Relaxed structures: FeIr2Co

Biaxial strain was applied to FeIr2Co in the (001) plane. Positive strain is tensile. Indices refer to the conventional cell of the ordered crystal (Pmmn). The atoms and the rest of the lattice relaxed, so that the only stress is the imposed one.

FeIr2Co (Pmmn), spin-polarized, relaxed in r2SCAN (VASP) (doubtful):
{"group": "Pmmn", "origin": 2, "cell": {"a": 4.238, "b": 5.346, "c": 4.547}, "sites": [["Co", "2b", 0.25, 0.75, 0.1628], ["Fe", "2a", 0.25, 0.25, 0.1561], ["Ir", "4e", 0.25, 0.5002, 0.6683]]}

FeIr2Co (Pmmn), -1% biaxial strain in the (001) plane, spin-polarized, relaxed in PBEsol (VASP):
{"group": "Pmmn", "origin": 2, "cell": {"a": 4.116, "b": 5.257, "c": 4.465}, "sites": [["Co", "2b", 0.25, 0.75, 0.1651], ["Fe", "2a", 0.25, 0.25, 0.1656], ["Ir", "4e", 0.25, 0.0003, 0.6808]]}

FeIr2Co (Pmmn), -1% biaxial strain in the (001) plane, spin-polarized, relaxed in r2SCAN (VASP) (doubtful):
{"group": "Pmmn", "origin": 2, "cell": {"a": 4.196, "b": 5.293, "c": 4.589}, "sites": [["Co", "2b", 0.25, 0.75, 0.161], ["Fe", "2a", 0.25, 0.25, 0.1542], ["Ir", "4e", 0.25, 0.5002, 0.6682]]}

FeIr2Co (Pmmn), +1% biaxial strain in the (001) plane, spin-polarized, relaxed in PBEsol (VASP):
{"group": "Pmmn", "origin": 2, "cell": {"a": 4.199, "b": 5.364, "c": 4.399}, "sites": [["Co", "2b", 0.25, 0.75, 0.1697], ["Fe", "2a", 0.25, 0.25, 0.1694], ["Ir", "4e", 0.25, 0.5002, 0.681]]}

FeIr2Co (Pmmn), +1% biaxial strain in the (001) plane, spin-polarized, relaxed in r2SCAN (VASP) (doubtful):
{"group": "Pmmn", "origin": 2, "cell": {"a": 4.281, "b": 5.4, "c": 4.508}, "sites": [["Co", "2b", 0.25, 0.75, 0.1645], ["Fe", "2a", 0.25, 0.25, 0.1577], ["Ir", "4e", 0.25, 0.5002, 0.6683]]}

FeIr2Co (Pmmn), +2% biaxial strain in the (001) plane, spin-polarized, relaxed in PBEsol (VASP):
{"group": "Pmmn", "origin": 2, "cell": {"a": 4.24, "b": 5.417, "c": 4.369}, "sites": [["Co", "2b", 0.25, 0.75, 0.1714], ["Fe", "2a", 0.25, 0.25, 0.1707], ["Ir", "4e", 0.25, 0.5006, 0.6809]]}

FeIr2Co (Pmmn), +2% biaxial strain in the (001) plane, spin-polarized, relaxed in r2SCAN (VASP) (doubtful):
{"group": "Pmmn", "origin": 2, "cell": {"a": 4.323, "b": 5.454, "c": 4.471}, "sites": [["Co", "2b", 0.25, 0.75, 0.1658], ["Fe", "2a", 0.25, 0.25, 0.1591], ["Ir", "4e", 0.25, 0.5003, 0.6683]]}

FeIr2Co (Pmmn), +2% biaxial strain in the (001) plane, other dimensions held, spin-polarized, relaxed in PBEsol (VASP):
{"group": "Pmmn", "origin": 2, "cell": {"a": 4.24, "b": 5.417, "c": 4.431}, "sites": [["Co", "2b", 0.25, 0.75, 0.1697], ["Fe", "2a", 0.25, 0.25, 0.1691], ["Ir", "4e", 0.25, 0.5004, 0.6797]]}

FeIr2Co (Pmmn), +2% biaxial strain in the (001) plane, other dimensions held, spin-polarized, relaxed in r2SCAN (VASP) (doubtful):
{"group": "Pmmn", "origin": 2, "cell": {"a": 4.323, "b": 5.454, "c": 4.547}, "sites": [["Co", "2b", 0.25, 0.75, 0.1636], ["Fe", "2a", 0.25, 0.25, 0.1562], ["Ir", "4e", 0.25, 0.5002, 0.6663]]}
